Relaxed structures: MgZnO2

Biaxial strain was applied to MgZnO2 in the (001) plane. Positive strain is tensile. The atoms and the rest of the lattice relaxed, so that the only stress is the imposed one.

MgZnO2 (P4/mmm), relaxed in MS2 (VASP):
{"group": "P4/mmm", "cell": {"a": 2.999, "c": 4.24}, "sites": [["Mg", "1d", 0.5, 0.5, 0.5], ["O", "1b", 0, 0, 0.5], ["O", "1c", 0.5, 0.5, 0], ["Zn", "1a", 0, 0, 0]]}

MgZnO2 (P4/mmm), relaxed in AM05 (SIESTA):
{"group": "P4/mmm", "cell": {"a": 3.009, "c": 4.249}, "sites": [["Mg", "1d", 0.5, 0.5, 0.5], ["O", "1b", 0, 0, 0.5], ["O", "1c", 0.5, 0.5, 0], ["Zn", "1a", 0, 0, 0]]}

MgZnO2 (P4/mmm), -1.2% biaxial strain in the (001) plane, relaxed in PBEsol (Quantum ESPRESSO):
{"group": "P4/mmm", "cell": {"a": 2.966, "c": 4.283}, "sites": [["Mg", "1d", 0.5, 0.5, 0.5], ["O", "1b", 0, 0, 0.5], ["O", "1c", 0.5, 0.5, 0], ["Zn", "1a", 0, 0, 0]]}

MgZnO2 (P4/mmm), -1.2% biaxial strain in the (001) plane, relaxed in PW91 (VASP):
{"group": "P4/mmm", "cell": {"a": 3.001, "c": 4.335}, "sites": [["Mg", "1d", 0.5, 0.5, 0.5], ["O", "1b", 0, 0, 0.5], ["O", "1c", 0.5, 0.5, 0], ["Zn", "1a", 0, 0, 0]]}

MgZnO2 (P4/mmm), -1.2% biaxial strain in the (001) plane, relaxed in MS2 (VASP):
{"group": "P4/mmm", "cell": {"a": 2.963, "c": 4.284}, "sites": [["Mg", "1d", 0.5, 0.5, 0.5], ["O", "1b", 0, 0, 0.5], ["O", "1c", 0.5, 0.5, 0], ["Zn", "1a", 0, 0, 0]]}

MgZnO2 (P4/mmm), -1.2% biaxial strain in the (001) plane, relaxed in AM05 (SIESTA):
{"group": "P4/mmm", "cell": {"a": 2.973, "c": 4.289}, "sites": [["Mg", "1d", 0.5, 0.5, 0.5], ["O", "1b", 0, 0, 0.5], ["O", "1c", 0.5, 0.5, 0], ["Zn", "1a", 0, 0, 0]]}

MgZnO2 (P4/mmm), +1.2% biaxial strain in the (001) plane, relaxed in PBEsol (Quantum ESPRESSO):
{"group": "P4/mmm", "cell": {"a": 3.038, "c": 4.194}, "sites": [["Mg", "1d", 0.5, 0.5, 0.5], ["O", "1b", 0, 0, 0.5], ["O", "1c", 0.5, 0.5, 0], ["Zn", "1a", 0, 0, 0]]}

MgZnO2 (P4/mmm), +1.2% biaxial strain in the (001) plane, relaxed in PW91 (VASP):
{"group": "P4/mmm", "cell": {"a": 3.074, "c": 4.239}, "sites": [["Mg", "1d", 0.5, 0.5, 0.5], ["O", "1b", 0, 0, 0.5], ["O", "1c", 0.5, 0.5, 0], ["Zn", "1a", 0, 0, 0]]}

MgZnO2 (P4/mmm), +1.2% biaxial strain in the (001) plane, relaxed in MS2 (VASP):
{"group": "P4/mmm", "cell": {"a": 3.035, "c": 4.199}, "sites": [["Mg", "1d", 0.5, 0.5, 0.5], ["O", "1b", 0, 0, 0.5], ["O", "1c", 0.5, 0.5, 0], ["Zn", "1a", 0, 0, 0]]}

MgZnO2 (P4/mmm), +1.2% biaxial strain in the (001) plane, relaxed in AM05 (SIESTA):
{"group": "P4/mmm", "cell": {"a": 3.045, "c": 4.215}, "sites": [["Mg", "1d", 0.5, 0.5, 0.5], ["O", "1b", 0, 0, 0.5], ["O", "1c", 0.5, 0.5, 0], ["Zn", "1a", 0, 0, 0]]}

MgZnO2 (P4/mmm), +2.4% biaxial strain in the (001) plane, relaxed in PBEsol (Quantum ESPRESSO):
{"group": "P4/mmm", "cell": {"a": 3.074, "c": 4.154}, "sites": [["Mg", "1d", 0.5, 0.5, 0.5], ["O", "1b", 0, 0, 0.5], ["O", "1c", 0.5, 0.5, 0], ["Zn", "1a", 0, 0, 0]]}

MgZnO2 (P4/mmm), +2.4% biaxial strain in the (001) plane, relaxed in PW91 (VASP):
{"group": "P4/mmm", "cell": {"a": 3.11, "c": 4.197}, "sites": [["Mg", "1d", 0.5, 0.5, 0.5], ["O", "1b", 0, 0, 0.5], ["O", "1c", 0.5, 0.5, 0], ["Zn", "1a", 0, 0, 0]]}

MgZnO2 (P4/mmm), +2.4% biaxial strain in the (001) plane, relaxed in MS2 (VASP):
{"group": "P4/mmm", "cell": {"a": 3.071, "c": 4.163}, "sites": [["Mg", "1d", 0.5, 0.5, 0.5], ["O", "1b", 0, 0, 0.5], ["O", "1c", 0.5, 0.5, 0], ["Zn", "1a", 0, 0, 0]]}

MgZnO2 (P4/mmm), +2.4% biaxial strain in the (001) plane, relaxed in AM05 (SIESTA):
{"group": "P4/mmm", "cell": {"a": 3.082, "c": 4.179}, "sites": [["Mg", "1d", 0.5, 0.5, 0.5], ["O", "1b", 0, 0, 0.5], ["O", "1c", 0.5, 0.5, 0], ["Zn", "1a", 0, 0, 0]]}

MgZnO2 (P4/mmm), +2.4% biaxial strain in the (001) plane, other dimensions held, relaxed in PBEsol (Quantum ESPRESSO):
{"group": "P4/mmm", "cell": {"a": 3.074, "c": 4.237}, "sites": [["Mg", "1d", 0.5, 0.5, 0.5], ["O", "1b", 0, 0, 0.5], ["O", "1c", 0.5, 0.5, 0], ["Zn", "1a", 0, 0, 0]]}

MgZnO2 (P4/mmm), +2.4% biaxial strain in the (001) plane, other dimensions held, relaxed in PW91 (VASP):
{"group": "P4/mmm", "cell": {"a": 3.11, "c": 4.285}, "sites": [["Mg", "1d", 0.5, 0.5, 0.5], ["O", "1b", 0, 0, 0.5], ["O", "1c", 0.5, 0.5, 0], ["Zn", "1a", 0, 0, 0]]}

MgZnO2 (P4/mmm), +2.4% biaxial strain in the (001) plane, other dimensions held, relaxed in MS2 (VASP):
{"group": "P4/mmm", "cell": {"a": 3.071, "c": 4.24}, "sites": [["Mg", "1d", 0.5, 0.5, 0.5], ["O", "1b", 0, 0, 0.5], ["O", "1c", 0.5, 0.5, 0], ["Zn", "1a", 0, 0, 0]]}

MgZnO2 (P4/mmm), +2.4% biaxial strain in the (001) plane, other dimensions held, relaxed in AM05 (SIESTA):
{"group": "P4/mmm", "cell": {"a": 3.082, "c": 4.249}, "sites": [["Mg", "1d", 0.5, 0.5, 0.5], ["O", "1b", 0, 0, 0.5], ["O", "1c", 0.5, 0.5, 0], ["Zn", "1a", 0, 0, 0]]}
